Ni2GaBi (Pmn21)

The starting structure is that of NiSi (Pnma), with Si replaced by equal parts of Ga and Bi in one ordered arrangement.

The geometry is from PBE (VASP, 450 eV cutoff) under symmetry constraints. Values from the machine-learned potential MACE-MPA-0 follow a separate relaxation.

Computing times, on virtual CPUs of a shared server
Method | k-points | One run
PBE (VASP) | 10×7×8 | 3.7 min on 2 CPUs
MACE-MPA-0 | n/a | under 1 s on 1 CPU
One run is the wall time to compute the 8-atom cell from scratch, at fixed geometry with those k-points, plus any analysis of its bands, orbitals and charges, which differs between methods.

The density of states is a broadened average over interpolated bands, and can be 20% or more from the value at the Fermi level itself. The properties listed below are for a state with no moment on Ni. The k-mesh alone can make changes of about 3% in the density of states, so its trend here is hardly resolved.

Property | Method and value
Formation energy (eV/atom) | PBE gives −0.117, MACE-MPA-0 gives −0.129
Volume per atom (Å³) | PBE gives 16.33, MACE-MPA-0 gives 16.25
Bulk modulus (GPa) | MACE-MPA-0 gives 87
Density of states at E_F (states/eV per atom) | PBE gives 0.59

It has no band gap in PBE, and the states at the Fermi level are mainly Ni d.

At 0 K, MACE-MPA-0 finds no imaginary vibration in a supercell of 64 atoms.

The crystal is orthorhombic, Pmn21 (No. 31), with a = 4.047 Å, b = 6.229 Å, c = 5.182 Å. Its sites are Ni 2a (0, 0.848, 0.861), 2a (0, 0.231, 0.651); Ga 2a (0, 0.921, 0.357); Bi 2a (0, 0.418, 0.132).